Li2CuBiS4 (Pc)

This crystal was derived from Cu3SbS4 (Pmn21) by replacing 66.7% of the Cu by Li in an ordered pattern, then replacing Sb by Bi.

VASP relaxed the cell in r2SCAN, with PBE PAW potentials (Li_sv, S, Cu, Bi_d), a 520 eV cutoff, Gaussian smearing of 0.02 eV. That geometry also served for the hybrid HSE06 (VASP). A copy was also relaxed with PBEsol (GPAW).

Computing times, on virtual CPUs of a shared Intel Xeon server
Method | k-points | One run
r2SCAN (VASP) | 3×4×4 | not given
r2SCAN (GPAW) | 3×4×4 | 3.3 min on 8 CPUs
PBEsol (GPAW) | 3×4×4 | 4 min on 2 CPUs
rSCAN (VASP) | 3×4×4 | not given
mTASK (VASP) | 3×4×4 | not given
LC-ωPBE (VASP) | 2×2×2 | not given
HSE06 (VASP) | 2×2×2 | not given
One run is the wall time to compute the 16-atom cell from scratch, at fixed geometry with those k-points, plus any analysis of its bands, orbitals and charges, which differs between methods.

Spin-orbit coupling is left out of the properties listed below, though the crystal holds Bi. The formation energy's elemental references include the S8 molecule.

The crystal is monoclinic, Pc (No. 7), with a = 6.458 Å, b = 6.799 Å, c = 10.221 Å, β = 129.1°. Its sites are S 2a (0.365, 0.180, 0.9879), 2a (0.901, 0.182, 0.5104), 2a (0.125, 0.355, 0.2469), 2a (0.609, 0.665, 0.2565); Li 2a (0.999, 0.164, 0.0016), 2a (0.745, 0.335, 0.2474); Cu 2a (0.250, 0.668, 0.2484); Bi 2a (0.501, 0.168, 0.5009).

Property | r2SCAN | HSE06 | PBEsol
Band gap (eV) | 0.24 | 0.91 | 0.08
Formation energy (eV/atom) | −0.678 | n/a | −0.566
Volume per atom (Å³) | 21.77 | n/a | 21.59

The r2SCAN gap is so narrow that the bands may be crossed or inverted. LC-ωPBE typically makes a semiconductor's gap 4.5 eV too wide. The hybrid LC-ωPBE in the program VASP disagrees on the band gap, giving 5.55 eV.

At 0 K, the machine-learned potential PET-MAD-S 1.6 finds no imaginary vibration in a supercell of 64 atoms.